Monoclinic ScGaGeTe from first principles

ScGaGeTe was built from Sc2GeTe (R-3m) by making a 2 + 2 superlattice of Sc and Ga (10-10) planes (on the ordered crystal's own axes).

Method
VASP relaxed the cell in r2SCAN, with PBE PAW potentials (Sc_sv, Ga_d, Ge_d, Te), a 500 eV cutoff, Gaussian smearing of 0.1 eV. That geometry also served for GAM (VASP). A copy was also relaxed with PBEsol (VASP) and the machine-learned potential PET-OMat-S.

Computing times, on virtual CPUs of a shared Intel Xeon server
Method | k-points | One run
r2SCAN (VASP) | 8×4×3 | not given
r2SCAN (GPAW) | 8×4×3 | 41 min on 8 CPUs
PBEsol (VASP) | 8×4×3 | not given
GAM (VASP) | 8×4×3 | not given
PET-OMat-S | n/a | under 1 s on 1 CPU
One run is the wall time to compute the 16-atom cell from scratch, at fixed geometry with those k-points, plus any analysis of its bands, orbitals and charges, which differs between methods.

An atom moved by 0.8 Å as the cell relaxed, so its bonds may not be those that it was built with. A machine-learned potential finds that this structure, once disturbed, distorts and gains at least 7 meV per atom. GAM is a nonseparable gradient functional of the Minnesota family, made for molecules, including those with transition metals. The density of states is a broadened average over interpolated bands, and can be 20% or more from the value at the Fermi level itself.

Structure
Monoclinic, P21/m (No. 11), with a = 8.692 Å, b = 4.075 Å, c = 11.264 Å, β = 91.3°
Ga 2e (0.524, 1/4, 0.3627), 2e (0.244, 3/4, 0.1974)
Sc 2e (0.128, 1/4, 0.8738), 2e (0.127, 1/4, 0.3729)
Ge 2e (0.120, 1/4, 0.1188), 2e (0.633, 1/4, 0.5932)
Te 2e (0.110, 1/4, 0.6231), 2e (0.635, 1/4, 0.1433)

Stability
At 0 K, PET-OMat-S finds no imaginary vibration in a supercell of 32 atoms.

Properties
Property | r2SCAN | PBEsol | PET-OMat-S | GAM
Formation energy (eV/atom) | −0.551 | −0.480 | −0.474 | n/a
Volume per atom (Å³) | 24.93 | 22.92 | 24.71 | n/a
Bulk modulus (GPa) | n/a | n/a | 33 | n/a
Density of states within 0.4 eV of E_F (states/eV per atom) | 0.28 | 0.40 | n/a | 0.37

It has no band gap in r2SCAN.